Computed properties of C9H10P2 (P21)

C9H10P2 was derived from C9H10N2 (P21) by replacing N by P.

Method
Structure relaxed by HSE06+D3 in the program VASP. Relaxed separately: r2SCAN+D3(BJ) (our DFT code).

Computing times, on virtual CPUs of a shared AMD EPYC server
Method | k-points | One run
HSE06+D3 (VASP) | 3×2×2 | not given
r2SCAN+D3(BJ) (our DFT code) | 4×3×3 | 1.8 min on 1 CPU
SCAN+rVV10 (VASP) | 4×3×3 | not given
GLLB-SC (GPAW) | 4×3×3 | not given
HISS (our DFT code) | 3×2×2 | 2.2 min on 2 CPUs
One run is the wall time to compute the 42-atom cell from scratch, at fixed geometry with those k-points, plus any analysis of its bands, orbitals and charges, which differs between methods. Semilocal runs correct the energies, forces and stresses of HSE06+D3 (VASP) and HISS (our DFT code) for a coarse k-mesh, and a single run's time leaves them out.

An atom moved by 1.3 Å as the cell relaxed, so its bonds may not be those that it was built with. The cell's proportions changed by 59% as it relaxed. The formation energy's elemental references include diamond-cubic C and orthorhombic P. HSE06+D3 (VASP): In tests on layered crystals, this functional mostly had a layer's own lattice within 1%, but put the layers 2 to 3% too far apart. The HSE06+D3 k-mesh is coarse, which can put its gap about 0.05 eV off.

Structure
Monoclinic, P21 (No. 4), with a = 5.154 Å, b = 10.327 Å, c = 9.060 Å, β = 97.7°
H 2a (0.542, 0.4967, 0.328), 2a (0.500, 0.1846, 0.492), 2a (0.158, 0.1779, 0.251), 2a (0.403, 0.4960, 0.751), 2a (0.224, 0.3669, 0.812), 2a (0.547, 0.2052, 0.086), 2a (0.350, 0.7916, 0.170), 2a (0.040, 0.6463, 0.295), 2a (0.106, 0.4016, 0.436), 2a (0.777, 0.4865, 0.030)
C 2a (0.333, 0.0101, 0.567), 2a (0.353, 0.1089, 0.471), 2a (0.166, 0.1042, 0.337), 2a (0.002, 0.0013, 0.328), 2a (0.219, 0.4714, 0.793), 2a (0.796, 0.0413, 0.064), 2a (0.677, 0.1545, 0.021), 2a (0.265, 0.7030, 0.121), 2a (0.100, 0.6278, 0.187)
P 2a (0.106, 0.8939, 0.481), 2a (0.045, 0.4800, 0.086)

Stability
At 0 K, rVV10 in our DFT code finds no imaginary vibration at the zone centre, though the machine-learned potential PET-OMat-S+D3(BJ) finds almost no stiffness against one strain. In r2SCAN+D3(BJ) it is unstable against its elements.

Properties
Property | Method and value
Band gap (eV) | HSE06+D3 gives 4.09, r2SCAN+D3(BJ) gives 3.16
Formation energy (eV/atom) | r2SCAN+D3(BJ) gives 0.062
Volume per atom (Å³) | HSE06+D3 gives 11.38, r2SCAN+D3(BJ) gives 10.86

In HSE06+D3 the gap is indirect; the conduction edge is mainly C p.